Relaxed structures: UWN4

In UWN4, a fraction x of the W atoms was replaced by Mo. Every composition used one cell of 12 atoms with 2 of these sites, and the atoms and the lattice relaxed.

UWN4 (P4/mmm), relaxed in PBEsol+SOC (our DFT code):
{"group": "P4/mmm", "cell": {"a": 3.576, "c": 5.016}, "sites": [["N", "4i", 0, 0.5, 0.2378], ["U", "1d", 0.5, 0.5, 0.5], ["W", "1a", 0, 0, 0]]}

UWN4 (P4/mmm), relaxed in r2SCAN+SOC (our DFT code):
{"group": "P4/mmm", "cell": {"a": 3.591, "c": 5.061}, "sites": [["N", "4i", 0, 0.5, 0.2374], ["U", "1d", 0.5, 0.5, 0.5], ["W", "1a", 0, 0, 0]]}

UWN4 (P4/mmm), relaxed in OFR2 (VASP):
{"group": "P4/mmm", "cell": {"a": 3.596, "c": 5.049}, "sites": [["N", "4i", 0, 0.5, 0.2374], ["U", "1d", 0.5, 0.5, 0.5], ["W", "1a", 0, 0, 0]]}

UWN4 (P4/mmm), relaxed in HSEsol (our DFT code):
{"group": "P4/mmm", "cell": {"a": 3.552, "c": 4.999}, "sites": [["N", "4i", 0, 0.5, 0.2381], ["U", "1d", 0.5, 0.5, 0.5], ["W", "1a", 0, 0, 0]]}

U2MoWN8 (I4/mmm), unstable to distortion according to a learned potential, relaxed in PBEsol (our DFT code):
{"group": "I4/mmm", "cell": {"a": 5.066, "c": 10.021}, "sites": [["Mo", "2a", 0, 0, 0], ["N", "16m", 0.2487, 0.2487, 0.3811], ["U", "4d", 0, 0.5, 0.25], ["W", "2b", 0, 0, 0.5]]}

U2MoWN8 (I4/mmm), unstable to distortion according to a learned potential, relaxed in PBEsol+SOC (our DFT code):
{"group": "I4/mmm", "cell": {"a": 5.058, "c": 10.019}, "sites": [["Mo", "2a", 0, 0, 0], ["N", "16m", 0.2487, 0.2487, 0.3808], ["U", "4d", 0, 0.5, 0.25], ["W", "2b", 0, 0, 0.5]]}

U2MoWN8 (I4/mmm), unstable to distortion according to a learned potential, relaxed in r2SCAN+SOC (our DFT code):
{"group": "I4/mmm", "cell": {"a": 5.082, "c": 10.116}, "sites": [["Mo", "2a", 0, 0, 0], ["N", "16m", 0.2484, 0.2484, 0.3809], ["U", "4d", 0, 0.5, 0.25], ["W", "2b", 0, 0, 0.5]]}

U2MoWN8 (I4/mmm), unstable to distortion according to a learned potential, relaxed in OFR2 (VASP):
{"group": "I4/mmm", "cell": {"a": 5.087, "c": 10.086}, "sites": [["Mo", "2a", 0, 0, 0], ["N", "16m", 0.2487, 0.2487, 0.3811], ["U", "4d", 0, 0.5, 0.25], ["W", "2b", 0, 0, 0.5]]}

U2MoWN8 (I4/mmm), unstable to distortion according to a learned potential, relaxed in HSE06 (our DFT code):
{"group": "I4/mmm", "cell": {"a": 5.048, "c": 10.055}, "sites": [["Mo", "2a", 0, 0, 0], ["N", "16m", 0.2491, 0.2491, 0.3808], ["U", "4d", 0, 0.5, 0.25], ["W", "2b", 0, 0, 0.5]]}

U2MoWN8 (I4/mmm), unstable to distortion according to a learned potential, relaxed in HSEsol (our DFT code):
{"group": "I4/mmm", "cell": {"a": 5.021, "c": 9.995}, "sites": [["Mo", "2a", 0, 0, 0], ["N", "16m", 0.2492, 0.2492, 0.3808], ["U", "4d", 0, 0.5, 0.25], ["W", "2b", 0, 0, 0.5]]}

UMoN4 (P4/mmm), relaxed in r2SCAN (our DFT code):
{"group": "P4/mmm", "cell": {"a": 3.599, "c": 5.057}, "sites": [["Mo", "1a", 0, 0, 0], ["N", "4i", 0, 0.5, 0.2383], ["U", "1d", 0.5, 0.5, 0.5]]}

UMoN4 (P4/mmm), relaxed in PBEsol (our DFT code):
{"group": "P4/mmm", "cell": {"a": 3.583, "c": 5.001}, "sites": [["Mo", "1a", 0, 0, 0], ["N", "4i", 0, 0.5, 0.238], ["U", "1d", 0.5, 0.5, 0.5]]}

UMoN4 (P4/mmm), relaxed in PBEsol+SOC (our DFT code):
{"group": "P4/mmm", "cell": {"a": 3.576, "c": 5.001}, "sites": [["Mo", "1a", 0, 0, 0], ["N", "4i", 0, 0.5, 0.2388], ["U", "1d", 0.5, 0.5, 0.5]]}

UMoN4 (P4/mmm), relaxed in OFR2 (VASP):
{"group": "P4/mmm", "cell": {"a": 3.597, "c": 5.034}, "sites": [["Mo", "1a", 0, 0, 0], ["N", "4i", 0, 0.5, 0.2381], ["U", "1d", 0.5, 0.5, 0.5]]}

UMoN4 (P4/mmm), relaxed in HSE06 (our DFT code):
{"group": "P4/mmm", "cell": {"a": 3.567, "c": 5.025}, "sites": [["Mo", "1a", 0, 0, 0], ["N", "4i", 0, 0.5, 0.2386], ["U", "1d", 0.5, 0.5, 0.5]]}

UMoN4 (P4/mmm), relaxed in HSEsol (our DFT code):
{"group": "P4/mmm", "cell": {"a": 3.548, "c": 4.994}, "sites": [["Mo", "1a", 0, 0, 0], ["N", "4i", 0, 0.5, 0.2385], ["U", "1d", 0.5, 0.5, 0.5]]}
